Computed properties of HfTa3O8 (C2/m)

HfTa3O8 was built from HfNb3O8 (C2/m; itself made from NbO2 by substitution) by replacing Nb by Ta.

How was it computed?
Structure relaxed by PBEsol in the program VASP. Relaxed separately: the machine-learned potential PET-OMat-S.

Computing times, on virtual CPUs of a shared server
Method | k-points | One run
PBEsol (VASP) | 6×6×7 | 2 min on 4 CPUs
PET-OMat-S | n/a | under 1 s on 1 CPU
One run is the wall time to compute the 12-atom cell from scratch, at fixed geometry with those k-points, plus any analysis of its bands, orbitals and charges, which differs between methods.

A machine-learned potential finds that this structure, once disturbed, distorts and gains at least 20 meV per atom. The density of states is a broadened average over interpolated bands, and can be 20% or more from the value at the Fermi level itself.

What does the calculation predict?
Method | Formation energy (eV/atom) | Volume per atom (Å³) | Bulk modulus (GPa) | Density of states within 0.4 eV of E_F (states/eV per atom)
PBEsol | −2.867 | 11.89 | n/a | 0.44
PET-OMat-S | n/a | 12.19 | 236 | n/a

It has no band gap in PBEsol, and the states at the Fermi level are mainly Ta d.

What is known of its stability?
At 0 K, PET-OMat-S finds it unstable, with imaginary vibration at the zone centre (down to 169i cm⁻¹).

Where are the atoms?
The crystal is monoclinic (C2/m). Its primitive cell in POSCAR format:
HfTa3O8
1.0
4.9026 -2.9824 0.026
4.9026 2.9824 0.026
0.0262 0 4.8773
O Ta Hf
8 3 1
Direct
0.3519 0.3519 0.7028
0.6563 0.1383 0.2108
0.1484 0.1484 0.2871
0.3437 0.8617 0.7892
0.8516 0.8516 0.7129
0.1383 0.6563 0.2108
0.6481 0.6481 0.2972
0.8617 0.3437 0.7892
0.5 0 0.5
0 0 0
0 0.5 0.5
0.5 0.5 0